Relaxed structures: MnFeGe2

Films of MnFeGe2 with (100) faces were cut to different thicknesses. Each has the bulk's composition, and bare surfaces. The in-plane lattice was held at the bulk's, and all atoms relaxed.

MnFeGe2 (P21), spin-polarized, relaxed in PBEsol (GPAW):
{"group": "P2_1", "cell": {"a": 4.648, "b": 4.656, "c": 4.654, "beta": 90.27}, "sites": [["Fe", "2a", 0.1381, 0.3634, 0.3852], ["Ge", "2a", 0.1562, 0.1562, 0.9042], ["Ge", "2a", 0.3409, 0.8432, 0.4078], ["Mn", "2a", 0.364, 0.6372, 0.8886]]}

The (100) surface of MnFeGe2 (P21), 4.6 Å film, spin-polarized, relaxed in PBEsol (GPAW):
8
Lattice="4.6539 0 0 0 4.6558 0 0 0 16.3852" pbc="T T F"
Ge 0.023 3.088 6.542
Ge 2.349 1.574 6.597
Mn 0.022 0.695 7.404
Fe 2.349 3.954 7.376
Fe 2.348 1.626 9.01
Mn 0.022 3.023 8.982
Ge 0.021 0.76 9.844
Ge 2.349 3.902 9.788

The (100) surface of MnFeGe2 (P21), 13.9 Å film, spin-polarized, relaxed in PBEsol (GPAW):
24
Lattice="4.6539 0 0 0 4.6558 0 0 0 25.683" pbc="T T F"
Ge 1.694 1.581 6.508
Mn 3.953 0.674 6.673
Ge 4.168 3.055 7.277
Fe 1.783 3.986 7.603
Fe 2.872 1.705 8.802
Ge 0.478 0.735 8.949
Ge 2.803 3.916 9.77
Mn 0.52 2.976 9.861
Mn 4.165 0.635 11.165
Ge 1.93 1.603 11.259
Ge 4.25 3.05 12.115
Fe 1.833 4.019 12.194
Fe 2.908 1.691 13.489
Ge 0.492 0.722 13.568
Ge 2.811 3.931 14.424
Mn 0.576 2.963 14.518
Mn 4.222 0.648 15.822
Ge 1.939 1.588 15.913
Ge 4.264 3.063 16.734
Fe 1.87 4.033 16.881
Fe 2.959 1.658 18.08
Ge 0.574 0.727 18.406
Mn 0.788 3.002 19.01
Ge 3.047 3.909 19.175
